Computed properties of SrPd4Bi2 (P42/mnm)

The starting structure is a calculated one from the Alexandria database (agm003457105).

How was it computed?
Our DFT code relaxed the cell in r2SCAN, with our DFT code's soft PAW datasets, plane waves to 500 eV, Gaussian smearing of 0.1 eV. That geometry also served for the hybrid HSE06 (our DFT code). A copy was also relaxed with PBEsol (our DFT code) and the machine-learned potential PET-OMat-S.

Computing times, on virtual CPUs of a shared AMD EPYC server
Method | k-points | One run
r2SCAN (our DFT code) | 4×4×7 | 92 s on 1 CPU
r2SCAN (VASP) | 4×4×7 | not given
PBEsol (our DFT code) | 4×4×7 | 54 s on 1 CPU
r2SCAN+SOC (our DFT code) | 4×4×7 | 57 s on 4 CPUs
HSE06 (our DFT code) | 4×4×7 | 1.7 min on 8 CPUs
PET-OMat-S | n/a | under 1 s on 1 CPU
One run is the wall time to compute the 14-atom cell from scratch, at fixed geometry with those k-points, plus any analysis of its bands, orbitals and charges, which differs between methods.

HSE06 tends to make a metal's bands too wide and its moments too large, so a GGA is often nearer to measurement. The density of states is a broadened average over interpolated bands, and can be 20% or more from the value at the Fermi level itself.

What does the calculation predict?
Property | Method and value
Formation energy (eV/atom) | r2SCAN gives −0.473, PBEsol gives −0.449, PET-OMat-S gives −0.435
Volume per atom (Å³) | r2SCAN gives 21.44, PBEsol gives 20.76, PET-OMat-S gives 21.95
Bulk modulus (GPa) | PBEsol gives 99, PET-OMat-S gives 82
Density of states within 0.4 eV of E_F (states/eV per atom) | r2SCAN gives 0.51, HSE06 gives 0.40, PBEsol gives 0.54
Shear modulus (GPa) | PBEsol gives 29, PET-OMat-S gives 22
Debye temperature from elasticity (K) | PBEsol gives 201, PET-OMat-S gives 178
Highest phonon at Γ (cm⁻¹) | PBEsol gives 176, PET-OMat-S gives 160

It has no band gap in r2SCAN. It has none in HSE06 either.

What is known of its stability?
At 0 K, PBEsol finds no imaginary vibration at the zone centre.

Where are the atoms?
data_SrPd4Bi2
_symmetry_space_group_name_H-M 'P42/mnm'
_symmetry_Int_Tables_number 136
_cell_length_a 8.311
_cell_length_b 8.311
_cell_length_c 4.346
_cell_angle_alpha 90
_cell_angle_beta 90
_cell_angle_gamma 90
loop_
_atom_site_label
_atom_site_fract_x
_atom_site_fract_y
_atom_site_fract_z
Sr1 0 0 0
Pd1 0.1423 0.5923 0
Bi1 0.2827 0.2827 0